Hexagonal SbNbAs2F2 from first principles

SbNbAs2F2 was derived from SbNbAs2Cl2 (P-6m2; itself made from MoS2 by substitution) by replacing Cl by F.

VASP relaxed the cell in PBE+D3(BJ), with PBE PAW potentials (F, As, Nb_sv, Sb), a 520 eV cutoff, Gaussian smearing of 0.1 eV.

Computing times, on virtual CPUs of a shared server
Method | k-points | One run
PBE+D3(BJ) (VASP) | 14×14×3 | 2.5 min on 1 CPU
One run is the wall time to compute the 6-atom cell from scratch, at fixed geometry with those k-points, plus any analysis of its bands, orbitals and charges, which differs between methods.

A machine-learned potential finds that this structure, once disturbed, distorts and gains at least 182 meV per atom. The density of states is a broadened average over interpolated bands, and can be 20% or more from the value at the Fermi level itself.

Property | PBE+D3(BJ)
Formation energy (eV/atom) | −0.799
Volume per atom (Å³) | 17.61
Density of states at E_F (states/eV per atom) | 0.30

It has no band gap in PBE+D3(BJ), and the states at the Fermi level are mainly Nb d and As p.

The crystal is hexagonal (P-6m2). Its primitive cell in POSCAR format:
SbNbAs2F2
1.0
3.0718 0 0
-1.5359 2.6603 0
0 0 12.9274
F As Nb Sb
2 2 1 1
Direct
0.3333 0.6667 0.129
0.3333 0.6667 0.871
0.6667 0.3333 0.3396
0.6667 0.3333 0.6604
0.3333 0.6667 0.5
0.6667 0.3333 0